Relaxed structures: SrN6

One point defect at a time was put into SrN6: N vacancy (2-fold site); N vacancy (3-fold site); O interstitial. The perfect cell has 56 atoms. Its lattice was held, and the atoms relaxed.

A neutral N vacancy (2-fold site) in SrN6 (Fddd), 56-atom cell, spin-polarized, relaxed in HSE06:
{"group": "C2", "cell": {"a": 16.842, "b": 12.036, "c": 11.585, "beta": 133.46}, "sites": [["N", "2a", 0, 0.7507, 0], ["N", "2a", 0, 0.9975, 0], ["N", "2b", 0, 0.5078, 0.5], ["N", "4c", 0.041, 0.2529, 0.5668], ["N", "4c", 0.0452, 0.2528, 0.2424], ["N", "4c", 0.0528, 0.5023, 0.8699], ["N", "4c", 0.0538, 0.9962, 0.3659], ["N", "4c", 0.059, 0.7525, 0.7503], ["N", "4c", 0.0716, 0.5071, 0.5055], ["N", "4c", 0.0739, 0.9966, 0.0105], ["N", "4c", 0.0758, 0.7515, 0.1366], ["N", "4c", 0.123, 0.2512, 0.3783], ["N", "4c", 0.1251, 0.5004, 0.8768], ["N", "4c", 0.1278, 0.9972, 0.3766], ["N", "4c", 0.134, 0.7519, 0.8869], ["N", "4c", 0.1748, 0.7508, 0.6107], ["N", "4c", 0.1752, 0.2457, 0.1155], ["N", "4c", 0.1764, 0.4977, 0.2411], ["N", "4c", 0.1771, 0.9994, 0.7409], ["N", "4c", 0.1974, 0.5005, 0.8838], ["N", "4c", 0.2002, 0.2483, 0.5139], ["N", "4c", 0.2017, 0.0002, 0.3872], ["N", "4c", 0.2094, 0.7496, 0.0241], ["N", "4c", 0.2496, 0.4994, 0.25], ["N", "4c", 0.2497, 0.7474, 0.7476], ["Sr", "2a", 0, 0.3731, 0], ["Sr", "2b", 0, 0.8758, 0.5], ["Sr", "4c", 0.1223, 0.1194, 0.8708], ["Sr", "4c", 0.1228, 0.6274, 0.3708], ["Sr", "4c", 0.2408, 0.3744, 0.7401]]}

A neutral N vacancy (2-fold site) in SrN6 (Fddd), 56-atom cell, spin-polarized, relaxed in PBEsol:
{"group": "C2", "cell": {"a": 16.749, "b": 11.724, "c": 11.493, "beta": 133.33}, "sites": [["N", "2a", 0, 0.7511, 0], ["N", "2a", 0, 0.998, 0], ["N", "2b", 0, 0.5027, 0.5], ["N", "4c", 0.0399, 0.2449, 0.5679], ["N", "4c", 0.0447, 0.2548, 0.2419], ["N", "4c", 0.053, 0.998, 0.3671], ["N", "4c", 0.0531, 0.5044, 0.8724], ["N", "4c", 0.0572, 0.7523, 0.7466], ["N", "4c", 0.072, 0.5019, 0.5039], ["N", "4c", 0.0742, 0.9968, 0.0086], ["N", "4c", 0.0768, 0.7522, 0.1389], ["N", "4c", 0.1234, 0.2521, 0.38], ["N", "4c", 0.1259, 0.5023, 0.8779], ["N", "4c", 0.1272, 0.9992, 0.3759], ["N", "4c", 0.133, 0.7523, 0.8856], ["N", "4c", 0.1742, 0.7501, 0.6093], ["N", "4c", 0.1742, 0.2459, 0.1122], ["N", "4c", 0.1756, 0.4961, 0.2429], ["N", "4c", 0.1766, 0.9992, 0.7414], ["N", "4c", 0.1986, 0.5024, 0.8833], ["N", "4c", 0.2013, 0.2478, 0.518], ["N", "4c", 0.2014, 0.0024, 0.3846], ["N", "4c", 0.2091, 0.7503, 0.0251], ["N", "4c", 0.2494, 0.4983, 0.2505], ["N", "4c", 0.25, 0.747, 0.7485], ["Sr", "2a", 0, 0.3735, 0], ["Sr", "2b", 0, 0.8758, 0.5], ["Sr", "4c", 0.1224, 0.1209, 0.8698], ["Sr", "4c", 0.1228, 0.6269, 0.3709], ["Sr", "4c", 0.2442, 0.3761, 0.7437]]}

A neutral N vacancy (2-fold site) in SrN6 (Fddd), 56-atom cell, spin-polarized, relaxed in r2SCAN:
{"group": "C2", "cell": {"a": 16.835, "b": 11.803, "c": 11.571, "beta": 133.42}, "sites": [["N", "2a", 0, 0.7515, 0], ["N", "2a", 0, 0.9979, 0], ["N", "2b", 0, 0.5023, 0.5], ["N", "4c", 0.0391, 0.2441, 0.5682], ["N", "4c", 0.0471, 0.2544, 0.2432], ["N", "4c", 0.0551, 0.5055, 0.8754], ["N", "4c", 0.0554, 0.9981, 0.3701], ["N", "4c", 0.0584, 0.7521, 0.7475], ["N", "4c", 0.0702, 0.5014, 0.5015], ["N", "4c", 0.0722, 0.9966, 0.0056], ["N", "4c", 0.0753, 0.7526, 0.1379], ["N", "4c", 0.1246, 0.2522, 0.3802], ["N", "4c", 0.1263, 0.5032, 0.8788], ["N", "4c", 0.1277, 0.9997, 0.3759], ["N", "4c", 0.1328, 0.7522, 0.8855], ["N", "4c", 0.1755, 0.2465, 0.1122], ["N", "4c", 0.1756, 0.7496, 0.6114], ["N", "4c", 0.1773, 0.495, 0.2458], ["N", "4c", 0.1787, 0.9972, 0.7438], ["N", "4c", 0.1975, 0.5035, 0.8823], ["N", "4c", 0.1999, 0.0038, 0.3819], ["N", "4c", 0.2013, 0.2483, 0.5171], ["N", "4c", 0.2073, 0.7499, 0.0239], ["N", "4c", 0.2492, 0.4971, 0.2509], ["N", "4c", 0.2499, 0.2469, 0.2504], ["Sr", "2a", 0, 0.3733, 0], ["Sr", "2b", 0, 0.8756, 0.5], ["Sr", "4c", 0.1213, 0.1219, 0.8668], ["Sr", "4c", 0.1225, 0.627, 0.3709], ["Sr", "4c", 0.2435, 0.376, 0.7433]]}

A neutral N vacancy (3-fold site) in SrN6 (Fddd), 56-atom cell, spin-polarized, relaxed in HSE06:
55
Lattice="6.1127 -5.7924 -6.018 -6.1127 5.7924 -6.018 6.1127 5.7924 6.018" pbc="T T T"
N 0.897 -0.737 -10.575
N 2.159 -0.728 -7.652
N 3.043 0.028 -7.632
N 3.924 0.786 -7.592
N 2.398 3.697 -7.556
N 4.552 -2.877 -7.505
N 0.623 2.191 -7.514
N 1.51 2.943 -7.523
N -3.737 3.643 -7.475
Sr 0.125 0.004 -5.988
Sr 5.994 0.041 -5.992
Sr 3.034 5.798 -6.002
N 2.612 0.038 -4.646
N 7.541 -2.855 -4.533
N 6.628 -2.129 -4.51
N 3.615 -0.546 -4.519
N -0.48 2.162 -4.479
N 5.455 2.158 -4.457
N 4.509 2.831 -4.501
N -1.407 2.873 -4.526
N 3.559 3.505 -4.53
N -2.328 3.58 -4.549
N 0.884 5.114 -4.463
N -0.035 5.829 -4.482
N 6.096 5.777 -4.507
N -0.952 6.545 -4.523
N 5.182 6.496 -4.48
Sr 4.514 -2.826 -2.989
Sr 7.647 2.9 -3.045
Sr 1.516 3 -2.876
N 5.197 -0.695 -1.521
N -0.011 0.042 -1.53
N 6.097 0.043 -1.51
N 0.89 0.781 -1.535
N 6.996 0.781 -1.476
N 3.685 2.223 -1.459
N 9.783 2.157 -1.512
N 4.594 2.952 -1.472
N -0.679 3.676 -1.483
N 5.502 3.678 -1.509
N 3.047 5.85 -1.455
N 0.553 7.987 -1.485
N 1.464 8.711 -1.46
N 2.131 5.128 -1.44
N 3.959 6.57 -1.448
Sr 3.04 0.02 -0.02
N 2.338 2.213 1.483
N 8.564 2.221 1.482
N 7.621 2.906 1.484
N 6.686 3.596 1.499
N 3.972 5.112 1.484
N 3.047 5.819 1.505
N 2.122 6.525 1.504
Sr 4.539 2.94 2.984
N 5.205 5.095 4.515

A neutral O interstitial in SrN6 (Fddd), 56-atom cell, relaxed in HSE06:
57
Lattice="6.1127 -5.7924 -6.018 -6.1127 5.7924 -6.018 6.1127 5.7924 6.018" pbc="T T T"
N -0.837 0.808 -10.582
N 0.928 -0.707 -10.514
N 0.043 0.05 -10.534
N 4.548 -2.888 -7.537
N 2.191 -0.742 -7.515
N 3.065 0.025 -7.52
N 3.939 0.793 -7.497
N 0.836 2.23 -7.465
N 1.698 3.003 -7.481
N -3.695 3.62 -7.512
N 2.568 3.782 -7.524
Sr 0.05 0.03 -6.01
Sr 6.017 0.053 -5.928
N 6.786 -2.096 -4.494
N 3.068 0.03 -4.465
N 2.169 0.765 -4.514
N -0.633 2.175 -4.507
N 5.452 2.215 -4.478
N -1.532 2.915 -4.527
N 4.552 2.952 -4.472
N -2.43 3.652 -4.52
N -0.888 6.543 -4.484
N 3.969 -0.702 -4.442
N 3.652 3.688 -4.441
N 0.949 5.117 -4.37
N 0.027 5.829 -4.417
Sr 4.68 -2.847 -2.989
Sr 1.47 2.8 -3.046
Sr 7.636 2.925 -3.006
N 3.384 6.491 -2.077
N 9.786 2.135 -1.566
N 2.725 5.588 -1.642
N 0.05 0 -1.488
N 6.121 0.044 -1.461
N 0.948 0.742 -1.486
N 7.004 0.801 -1.45
N 3.683 2.185 -1.505
N 4.572 2.937 -1.495
N -0.689 3.669 -1.498
N 5.454 3.695 -1.512
O 4.513 6.833 -1.454
N 0.642 7.906 -1.503
N 1.531 8.663 -1.486
N 5.237 -0.714 -1.449
N 1.952 4.79 -1.346
Sr 3.076 0.016 0.016
Sr 9.2 0.067 0.037
N 8.594 2.289 1.394
N 2.454 2.198 1.503
N 1.564 2.946 1.502
N 7.666 2.982 1.453
N 6.737 3.683 1.531
N 3.943 5.103 1.48
N 3.042 5.839 1.486
N 2.137 6.573 1.467
Sr 4.618 2.941 3.012
N 5.267 5.054 4.555

A neutral O interstitial in SrN6 (Fddd), 56-atom cell, relaxed in PBEsol:
57
Lattice="6.0918 -5.7464 -5.8618 -6.0918 5.7464 -5.8618 6.0918 5.7464 5.8618" pbc="T T T"
N 0.037 0.047 -10.256
N -0.855 0.812 -10.295
N 0.932 -0.717 -10.248
N 4.519 -2.864 -7.358
N 2.548 3.772 -7.36
N 2.186 -0.762 -7.311
N 3.057 0.027 -7.32
N 3.929 0.818 -7.299
N 0.82 2.179 -7.294
N 1.681 2.973 -7.311
N -3.672 3.616 -7.338
Sr 0.074 0.026 -5.842
Sr 6.01 0.047 -5.797
N 6.756 -2.063 -4.381
N 3.07 0.034 -4.363
N 2.163 0.779 -4.406
N -0.625 2.14 -4.39
N 5.447 2.179 -4.365
N -1.531 2.889 -4.412
N 4.537 2.925 -4.364
N -2.439 3.635 -4.406
N -0.903 6.507 -4.377
N 3.978 -0.709 -4.348
N 3.628 3.669 -4.334
N 0.958 5.071 -4.261
N 0.025 5.788 -4.308
Sr 1.461 2.791 -2.975
Sr 4.668 -2.811 -2.928
Sr 7.607 2.9 -2.933
N 3.356 6.45 -1.912
N 9.739 2.092 -1.541
N 3.661 2.158 -1.474
N 4.549 2.928 -1.467
N -0.701 3.67 -1.482
N 5.429 3.71 -1.492
N 2.741 5.485 -1.514
N 0.637 7.827 -1.494
N 1.528 8.598 -1.471
N 5.213 -0.719 -1.405
N 0.039 -0.002 -1.439
N 6.1 0.055 -1.41
N 0.94 0.756 -1.439
N 6.986 0.828 -1.389
O 4.505 6.828 -1.371
N 1.922 4.683 -1.283
Sr 3.061 0.016 0.009
Sr 9.166 0.062 0.038
N 8.599 2.251 1.386
N 7.658 2.951 1.432
N 3.956 5.049 1.425
N 3.044 5.792 1.438
N 2.127 6.531 1.422
N 2.457 2.161 1.465
N 1.561 2.922 1.46
N 6.718 3.659 1.499
Sr 4.599 2.919 2.927
N 5.231 4.99 4.452

A neutral O interstitial in SrN6 (Fddd), 56-atom cell, relaxed in r2SCAN:
57
Lattice="6.1144 -5.7853 -5.9016 -6.1144 5.7853 -5.9016 6.1144 5.7853 5.9016" pbc="T T T"
N -0.832 0.833 -10.378
N 0.919 -0.72 -10.314
N 0.041 0.056 -10.329
N 4.549 -2.891 -7.411
N 3.068 0.019 -7.362
N 0.833 2.186 -7.361
N 1.679 2.989 -7.363
N -3.703 3.628 -7.385
N 2.532 3.796 -7.401
N 2.211 -0.778 -7.344
N 3.926 0.817 -7.346
Sr 0.063 0.03 -5.891
Sr 6.024 0.052 -5.831
N 2.185 0.797 -4.453
N 6.797 -2.063 -4.392
N 3.972 -0.708 -4.363
N 3.077 0.043 -4.393
N -0.636 2.164 -4.422
N 5.451 2.202 -4.396
N -1.531 2.918 -4.437
N 4.555 2.956 -4.387
N -2.426 3.671 -4.42
N -0.887 6.563 -4.414
N 3.659 3.707 -4.346
N 0.949 5.114 -4.274
N 0.027 5.838 -4.332
Sr 1.47 2.807 -2.991
Sr 7.638 2.918 -2.952
Sr 4.679 -2.838 -2.937
N 3.367 6.459 -1.992
N 9.806 2.097 -1.565
N 0.927 0.754 -1.452
N 3.702 2.147 -1.503
N 4.574 2.928 -1.483
N -0.706 3.688 -1.486
N 5.44 3.718 -1.498
N 2.744 5.524 -1.547
N 0.647 7.871 -1.515
N 1.529 8.646 -1.484
N 5.259 -0.743 -1.39
N 0.037 -0.01 -1.443
N 6.129 0.042 -1.41
N 6.998 0.826 -1.401
O 4.491 6.86 -1.379
N 1.959 4.719 -1.266
Sr 3.072 0.013 0.009
Sr 9.199 0.067 0.046
N 8.605 2.283 1.379
N 7.678 2.99 1.44
N 3.947 5.086 1.436
N 3.053 5.841 1.436
N 2.154 6.595 1.405
N 2.445 2.181 1.47
N 1.563 2.951 1.475
N 6.751 3.705 1.524
Sr 4.608 2.942 2.948
N 5.266 5.015 4.499
